Relaxed structures: TiMnSe4

In TiMnSe4, every Ti atom was replaced by Si, Cr, Ge or Hf. Each began in the structure of TiMnSe4, and the atoms and the lattice relaxed within its symmetry.

TiMnSe4 (C2/m), spin-polarized, relaxed in rVV10 (our DFT code):
{"group": "C2/m", "cell": {"a": 13.479, "b": 3.555, "c": 6.107, "beta": 116.28}, "sites": [["Mn", "2a", 0, 0, 0], ["Se", "4i", 0.124, 0.5, 0.964], ["Se", "4i", 0.1266, 0, 0.4507], ["Ti", "2d", 0, 0.5, 0.5]]}

TiMnSe4 (C2/m), spin-polarized, relaxed in optPBE-vdW (VASP):
{"group": "C2/m", "cell": {"a": 13.838, "b": 3.537, "c": 6.067, "beta": 115.22}, "sites": [["Mn", "2a", 0, 0, 0], ["Se", "4i", 0.1198, 0.5, 0.9596], ["Se", "4i", 0.1227, 0, 0.4463], ["Ti", "2d", 0, 0.5, 0.5]]}

SiMnSe4 (C2/m), spin-polarized, relaxed in optPBE-vdW (VASP):
{"group": "C2/m", "cell": {"a": 13.772, "b": 3.506, "c": 6.212, "beta": 116.71}, "sites": [["Mn", "2a", 0, 0, 0], ["Se", "4i", 0.1156, 0.5, 0.9439], ["Se", "4i", 0.1161, 0, 0.4448], ["Si", "2d", 0, 0.5, 0.5]]}

CrMnSe4 (C2/m), spin-polarized, relaxed in rVV10 (our DFT code):
{"group": "C2/m", "cell": {"a": 12.969, "b": 3.574, "c": 6.199, "beta": 118.53}, "sites": [["Cr", "2d", 0, 0.5, 0.5], ["Mn", "2a", 0, 0, 0], ["Se", "4i", 0.125, 0.5, 0.9606], ["Se", "4i", 0.1255, 0, 0.4563]]}

CrMnSe4 (C2/m), spin-polarized, relaxed in optPBE-vdW (VASP):
{"group": "C2/m", "cell": {"a": 13.166, "b": 3.554, "c": 6.166, "beta": 117.92}, "sites": [["Cr", "2d", 0, 0.5, 0.5], ["Mn", "2a", 0, 0, 0], ["Se", "4i", 0.1227, 0.5, 0.2872], ["Se", "4i", 0.1233, 0, 0.7922]]}

GeMnSe4 (C2/m), spin-polarized, relaxed in optPBE-vdW (VASP):
{"group": "C2/m", "cell": {"a": 13.522, "b": 3.579, "c": 6.401, "beta": 118.13}, "sites": [["Ge", "2d", 0, 0.5, 0.5], ["Mn", "2a", 0, 0, 0], ["Se", "4i", 0.1192, 0.5, 0.2777], ["Se", "4i", 0.1229, 0, 0.8093]]}

HfMnSe4 (C2/m), spin-polarized, relaxed in rVV10 (our DFT code):
{"group": "C2/m", "cell": {"a": 13.646, "b": 3.696, "c": 6.319, "beta": 116.93}, "sites": [["Hf", "2d", 0, 0.5, 0.5], ["Mn", "2a", 0, 0, 0], ["Se", "4i", 0.1236, 0.5, 0.9734], ["Se", "4i", 0.1284, 0, 0.4439]]}

HfMnSe4 (C2/m), spin-polarized, relaxed in optPBE-vdW (VASP):
{"group": "C2/m", "cell": {"a": 13.983, "b": 3.682, "c": 6.286, "beta": 115.91}, "sites": [["Hf", "2d", 0, 0.5, 0.5], ["Mn", "2a", 0, 0, 0], ["Se", "4i", 0.1192, 0.5, 0.9684], ["Se", "4i", 0.1245, 0, 0.4402]]}

SiMnSe4 (C2/m), held on the lattice of TiMnSe4, spin-polarized, relaxed in r2SCAN+rVV10 (our DFT code):
{"group": "C2/m", "cell": {"a": 13.397, "b": 3.543, "c": 6.093, "beta": 116.47}, "sites": [["Mn", "2a", 0, 0, 0], ["Se", "4i", 0.1162, 0.5, 0.9431], ["Se", "4i", 0.1173, 0, 0.4504], ["Si", "2d", 0, 0.5, 0.5]]}

SiMnSe4 (C2/m), held on the lattice of TiMnSe4, spin-polarized, relaxed in rVV10 (our DFT code):
{"group": "C2/m", "cell": {"a": 13.479, "b": 3.555, "c": 6.107, "beta": 116.28}, "sites": [["Mn", "2a", 0, 0, 0], ["Se", "4i", 0.118, 0.5, 0.9466], ["Se", "4i", 0.1191, 0, 0.4475], ["Si", "2d", 0, 0.5, 0.5]]}

SiMnSe4 (C2/m), held on the lattice of TiMnSe4, spin-polarized, relaxed in optPBE-vdW (VASP):
{"group": "C2/m", "cell": {"a": 13.837, "b": 3.537, "c": 6.067, "beta": 115.21}, "sites": [["Mn", "2a", 0, 0, 0], ["Se", "4i", 0.1142, 0.5, 0.9423], ["Se", "4i", 0.1153, 0, 0.4437], ["Si", "2d", 0, 0.5, 0.5]]}
